Relaxed structures: Ca2CdSnF8

In Ca2CdSnF8, every F atom was replaced by H or Cl. Each began in the structure of Ca2CdSnF8, and the atoms and the lattice relaxed within its symmetry.

Ca2CdSnF8 (P4mm), unstable to distortion according to a learned potential, relaxed in optB88-vdW (CP2K):
{"group": "P4mm", "cell": {"a": 4.352, "c": 9.683}, "sites": [["Ca", "1a", 0, 0, 0.608], ["Ca", "1b", 0.5, 0.5, 0.4142], ["Cd", "1a", 0, 0, 0.1426], ["F", "1a", 0, 0, 0.3663], ["F", "1b", 0.5, 0.5, 0.6579], ["F", "2c", 0, 0.5, 0.1562], ["F", "2c", 0, 0.5, 0.5068], ["F", "2c", 0, 0.5, 0.803], ["Sn", "1b", 0.5, 0.5, 0.879]]}

Ca2CdSnH8 (P4mm), unstable to distortion according to a learned potential, relaxed in optB88-vdW (CP2K):
{"group": "P4mm", "cell": {"a": 3.972, "c": 9.959}, "sites": [["Ca", "1a", 0, 0, 0.6177], ["Ca", "1b", 0.5, 0.5, 0.3881], ["Cd", "1a", 0, 0, 0.1804], ["H", "1a", 0, 0, 0.3722], ["H", "1b", 0.5, 0.5, 0.659], ["H", "2c", 0, 0.5, 0.1733], ["H", "2c", 0, 0.5, 0.5049], ["H", "2c", 0, 0.5, 0.7863], ["Sn", "1b", 0.5, 0.5, 0.8537]]}

Ca2CdSnCl8 (P4mm), unstable to distortion according to a learned potential, relaxed in optB88-vdW (CP2K):
{"group": "P4mm", "cell": {"a": 4.997, "c": 13.474}, "sites": [["Ca", "1a", 0, 0, 0.6676], ["Ca", "1b", 0.5, 0.5, 0.455], ["Cd", "1a", 0, 0, 0.1458], ["Cl", "1a", 0, 0, 0.3275], ["Cl", "1b", 0.5, 0.5, 0.6666], ["Cl", "2c", 0, 0.5, 0.0775], ["Cl", "2c", 0, 0.5, 0.5214], ["Cl", "2c", 0, 0.5, 0.8129], ["Sn", "1b", 0.5, 0.5, 0.914]]}
